Relaxed structures: CaTi2Ir3

In CaTi2Ir3, a fraction x of the Ca atoms was replaced by La. Every composition used one cell of 12 atoms with 2 of these sites, and the atoms and the lattice relaxed.

CaTi2Ir3 (P4/mmm), relaxed in SCAN+rVV10 (VASP):
{"group": "P4/mmm", "cell": {"a": 3.02, "c": 10.548}, "sites": [["Ca", "1a", 0, 0, 0], ["Ir", "1d", 0.5, 0.5, 0.5], ["Ir", "2h", 0.5, 0.5, 0.2092], ["Ti", "2g", 0, 0, 0.3418]]}

CaLaTi4Ir6 (I4/mmm), relaxed in PBEsol (our DFT code):
{"group": "I4/mmm", "cell": {"a": 4.292, "c": 21.423}, "sites": [["Ca", "2b", 0, 0, 0.5], ["Ir", "4d", 0, 0.5, 0.25], ["Ir", "8g", 0, 0.5, 0.106], ["La", "2a", 0, 0, 0], ["Ti", "4e", 0, 0, 0.1729], ["Ti", "4e", 0, 0, 0.328]]}

CaLaTi4Ir6 (I4/mmm), relaxed in SCAN+rVV10 (VASP):
{"group": "I4/mmm", "cell": {"a": 4.283, "c": 21.398}, "sites": [["Ca", "2b", 0, 0, 0.5], ["Ir", "4d", 0, 0.5, 0.25], ["Ir", "8g", 0, 0.5, 0.1064], ["La", "2a", 0, 0, 0], ["Ti", "4e", 0, 0, 0.1727], ["Ti", "4e", 0, 0, 0.3282]]}

CaLaTi4Ir6 (I4/mmm), relaxed in HSE06 (our DFT code):
{"group": "I4/mmm", "cell": {"a": 4.321, "c": 21.507}, "sites": [["Ca", "2b", 0, 0, 0.5], ["Ir", "4d", 0, 0.5, 0.25], ["Ir", "8g", 0, 0.5, 0.1081], ["La", "2a", 0, 0, 0], ["Ti", "4e", 0, 0, 0.173], ["Ti", "4e", 0, 0, 0.3282]]}

LaTi2Ir3 (P4/mmm), relaxed in PBEsol (our DFT code):
{"group": "P4/mmm", "cell": {"a": 3.05, "c": 10.784}, "sites": [["Ir", "1d", 0.5, 0.5, 0.5], ["Ir", "2h", 0.5, 0.5, 0.2166], ["La", "1a", 0, 0, 0], ["Ti", "2g", 0, 0, 0.3474]]}

LaTi2Ir3 (P4/mmm), relaxed in SCAN+rVV10 (VASP):
{"group": "P4/mmm", "cell": {"a": 3.046, "c": 10.778}, "sites": [["Ir", "1d", 0.5, 0.5, 0.5], ["Ir", "2h", 0.5, 0.5, 0.2177], ["La", "1a", 0, 0, 0], ["Ti", "2g", 0, 0, 0.3479]]}
